Computed properties of Ag5NiSn2 (Pmm2)

The starting structure is that of Ag3Sn (Pmmn), with 1/6 of the Ag replaced by Ni in one ordered arrangement.

The geometry is from LDA (VASP, 500 eV cutoff) under symmetry constraints. Values from the machine-learned potential PET-OMat-S follow a separate relaxation.

Computing times, on virtual CPUs of a shared server
Method | k-points | One run
LDA (VASP) | 8×6×7 | 2.1 min on 2 CPUs
r2SCAN (VASP) | 8×6×7 | 3.5 min on 4 CPUs
PET-OMat-S | n/a | under 1 s on 1 CPU
One run is the wall time to compute the 8-atom cell from scratch, at fixed geometry with those k-points, plus any analysis of its bands, orbitals and charges, which differs between methods.

The density of states is a broadened average over interpolated bands, and can be 20% or more from the value at the Fermi level itself. The properties listed below are for a state with no moment on Ni.

The crystal is orthorhombic (Pmm2). Its primitive cell in fractional coordinates:
a, b, c = 4.565, 5.713, 5.098 Å; α, β, γ = 90°, 90°, 90°
Ni 0.5 0 0.6443
Ag 0 0.5 0.3257
Ag 0 0.2447 0.843
Ag 0.5 0.2417 0.1554
Ag 0 0.7553 0.843
Ag 0.5 0.7583 0.1554
Sn 0 0 0.3673
Sn 0.5 0.5 0.666

Property | Method and value
Formation energy (eV/atom) | LDA gives −0.004, PET-OMat-S gives 0.017
Density of states within 0.4 eV of E_F (states/eV per atom) | LDA gives 0.35

At 0 K, LDA finds no imaginary vibration at the zone centre, though PET-OMat-S finds it unstable against strain.